Relaxed structures: GaAlO3

In GaAlO3, one Ga atom in 6 (6-fold site) was replaced by Si, Zn or Pb. All runs used one cell of 30 atoms, in which the atoms and the lattice relaxed.

Si substituting for Ga (6-fold site) in GaAlO3 (Cm), 1 in 6, relaxed in PBEsol:
30
Lattice="-1.4118 2.9677 5.5722 -4.6223 1.4825 -5.5545 -6.0317 -4.4468 0.0152" pbc="T T T"
O -5.103 -0.015 -4.164
Si -9.187 -1.482 -3.725
O -7.388 -1.481 -3.177
O -9.322 -2.827 -2.454
O -9.321 -0.141 -2.436
Al -7.5 -2.969 -1.732
Al -7.489 -0.002 -1.729
O -5.667 -0.018 -1.451
O -5.701 2.982 -1.396
Ga -4.665 1.491 -1.15
Ga -4.637 -1.504 -1.109
Ga -10.688 0.018 -1.102
O -7.771 -1.494 -0.576
O -1.793 0.025 -0.59
O -7.851 1.468 -0.611
O -4.13 1.484 0.606
O -4.26 -1.634 0.721
O -10.291 0.16 0.726
Al -1.376 0.01 1.147
Al -7.47 1.482 1.125
Al -7.398 -1.487 1.168
O -6.503 0.021 1.412
O -6.377 -2.966 1.49
Ga -4.567 0.008 1.764
Ga -4.575 2.963 1.753
O -8.682 -1.472 2.464
O -2.642 -0.007 2.452
O -4.682 1.494 3.171
Al -2.885 1.491 3.825
O -7.097 0.008 4.086

Zn substituting for Ga (6-fold site) in GaAlO3 (Cm), 1 in 6, spin-polarized, relaxed in PBEsol:
30
Lattice="-1.3749 2.9814 5.5557 -4.6812 1.4916 -5.585 -6.056 -4.4728 -0.0284" pbc="T T T"
O -5.146 0.007 -4.195
Zn -9.285 -1.489 -3.84
O -7.278 -1.493 -3.104
O -9.365 0.051 -2.423
O -3.31 1.442 -2.382
Al -7.544 -2.969 -1.809
Al -7.544 -0.008 -1.81
O -5.713 0.004 -1.473
O -5.705 2.983 -1.501
Ga -4.705 -1.488 -1.16
Ga -10.749 -0.002 -1.187
Ga -4.702 1.491 -1.157
O -7.863 -1.483 -0.649
O -1.784 -0.011 -0.629
O -7.823 1.494 -0.647
O -10.177 -0.048 0.543
O -4.112 -1.441 0.563
O -4.191 1.495 0.597
Al -7.482 -1.49 1.09
Al -1.422 -0.001 1.119
Al -7.462 1.49 1.102
O -6.581 -2.981 1.344
O -6.523 -0.008 1.365
Ga -4.594 -0.008 1.748
Ga -4.593 2.99 1.757
O -8.718 -1.49 2.412
O -2.661 0.001 2.438
O -4.699 1.486 3.141
Al -2.864 1.485 3.774
O -7.085 -0.005 4.106

Pb substituting for Ga (6-fold site) in GaAlO3 (Cm), 1 in 6, spin-polarized, relaxed in PBEsol:
30
Lattice="-1.4178 3.0431 5.6331 -4.6933 1.5204 -5.6285 -6.1061 -4.5569 0.001" pbc="T T T"
O -5.171 0.04 -4.195
Pb -9.397 -1.524 -3.978
O -7.243 -1.532 -3.103
O -9.42 0.158 -2.358
O -3.31 1.38 -2.307
Al -7.56 -3.057 -1.73
Al -7.582 0.036 -1.749
O -5.753 0.029 -1.461
O -5.706 3.014 -1.537
O -5.702 -3.036 -1.332
Ga -4.74 -1.466 -1.207
Ga -10.847 -0.033 -1.186
Ga -4.738 1.512 -1.106
O -7.903 -1.491 -0.674
O -1.722 -0.051 -0.645
O -7.837 1.545 -0.576
O -4.062 -1.248 0.493
O -10.169 -0.276 0.509
O -4.283 1.529 0.667
Al -7.69 -1.46 1.097
Al -1.555 -0.054 1.123
Al -7.45 1.529 1.168
O -6.92 -3.026 1.343
O -6.608 -0.038 1.43
Ga -4.656 0.04 1.818
Ga -4.647 3.009 1.852
O -8.819 -1.485 2.516
O -2.725 -0.014 2.515
O -4.75 1.515 3.206
Al -2.875 1.509 3.862
